Computed properties of K4ThS4 (C2/m)

This crystal was modelled from K4ThO4 (C2/m) by replacing O by S.

HSE06: hybrid DFT (our DFT code), gave the structure
r2SCAN: meta-GGA DFT (our DFT code), relaxed for itself
SevenNet-l3i5+D3(BJ): machine-learned potential, relaxed for itself

Computing times, on virtual CPUs of a shared AMD EPYC server
Method | k-points | One run
HSE06 (our DFT code) | 4×4×4 | 74 s on 2 CPUs
r2SCAN (our DFT code) | 6×6×6 | 1.8 min on 1 CPU
mBEEF (VASP) | 6×6×6 | not given
SCAN (VASP) | 6×6×6 | not given
SevenNet-l3i5+D3(BJ) | n/a | under 1 s on 1 CPU
One run is the wall time to compute the 9-atom cell from scratch, at fixed geometry with those k-points, plus any analysis of its bands, orbitals and charges, which differs between methods. Semilocal runs correct the energies, forces and stresses of HSE06 (our DFT code) for a coarse k-mesh, and a single run's time leaves them out.

Spin-orbit coupling is left out of the properties listed below, though the crystal holds Th. The formation energy's elemental references include the S8 molecule. The HSE06 k-mesh is coarse, which can put its gap about 0.05 eV off.

The crystal is monoclinic (C2/m). Its primitive cell in POSCAR format:
K4ThS4
1.0
0 -4.3521 0
-7.5333 2.1761 -0.0044
-1.9225 2.1761 -9.1722
S K Th
4 4 1
Direct
0.8099 0.88 0.7397
0.1901 0.12 0.2603
0.5694 0.2412 0.8976
0.4306 0.7588 0.1024
0.7943 0.4166 0.172
0.2057 0.5834 0.828
0.6311 0.861 0.4013
0.3689 0.139 0.5987
0 0 0

Property | Method and value
Band gap (eV) | HSE06 gives 3.00, r2SCAN gives 2.47
Formation energy (eV/atom) | HSE06 gives −1.593, r2SCAN gives −1.711, SevenNet-l3i5+D3(BJ) gives −1.617
Volume per atom (Å³) | HSE06 gives 33.41, r2SCAN gives 33.33, SevenNet-l3i5+D3(BJ) gives 31.87
Bulk modulus (GPa) | HSE06 gives 22, r2SCAN gives 22, SevenNet-l3i5+D3(BJ) gives 27
Harmonic-mean electron mass (m_e) | HSE06 gives 0.610, r2SCAN gives 0.685
Shear modulus (GPa) | HSE06 gives 11, r2SCAN gives 11, SevenNet-l3i5+D3(BJ) gives 13

In HSE06 the gap is nearly direct.

At 0 K, PBEsol in our DFT code finds no imaginary vibration at the zone centre.